Crystal record: Zr4Ti3Mn5V4 (I4mm)

This crystal was built from ZrTi2Mo (P4/mmm) by replacing Mo by V, then replacing 62.5% of the Ti by Mn in an ordered pattern.

We optimised the atoms and lattice with plane-wave PBEsol in VASP, keeping the symmetry. For comparison we relaxed it with the machine-learned potential MACE-MPA-0.

Computing times, on virtual CPUs of a shared Intel Xeon server
Method | k-points | One run
PBEsol (VASP) | 5×5×5 | 7.5 min on 16 CPUs
MACE-MPA-0 | n/a | under 1 s on 1 CPU
One run is the wall time to compute the 16-atom cell from scratch, at fixed geometry with those k-points, plus any analysis of its bands, orbitals and charges, which differs between methods.

The formation energy's elemental references include antiferromagnetic fcc Mn. The density of states is a broadened average over interpolated bands, and can be 20% or more from the value at the Fermi level itself. The spins were started parallel, and another order may lie lower.

The crystal is tetragonal (I4mm). Its primitive cell in POSCAR format:
Zr4Ti3Mn5V4
1.0
0 6.1142 0
-6.1142 0 0
3.0571 3.0571 6.2655
Mn Ti Zr V
5 3 4 4
Direct
0.106 0.894 0.2881
0.6098 0.3902 0.2804
0.8844 0.1156 0.7312
0.8872 0.6128 0.7255
0.3872 0.1128 0.7255
0.1097 0.3903 0.2807
0.6097 0.8903 0.2807
0.4098 0.5902 0.6804
0.002 0.998 0.9935
0.002 0.4956 0.9935
0.5044 0.998 0.9935
0.5044 0.4956 0.9935
0.7623 0.2377 0.5083
0.7623 0.7707 0.5083
0.2293 0.2377 0.5083
0.2293 0.7707 0.5083

At 0 K, MACE-MPA-0 finds a vibration that is very soft or unstable. Its PBEsol energy of mixing from ZrTi2V and ZrMn2V in the P4/mmm structure is +55 meV/atom.

Property | Method and value
Formation energy (eV/atom) | PBEsol gives 0.009, MACE-MPA-0 gives −0.002
Spin moment per atom (μB) | PBEsol gives 0.02
Volume per atom (Å³) | PBEsol gives 14.64, MACE-MPA-0 gives 15.36
Density of states within 0.4 eV of E_F (states/eV per atom) | PBEsol gives 1.27

It has no band gap in PBEsol, and the states at the Fermi level are mainly Mn d, Ti d and V d. r2SCAN-L in the program VASP has no result, as it failed a test of convergence.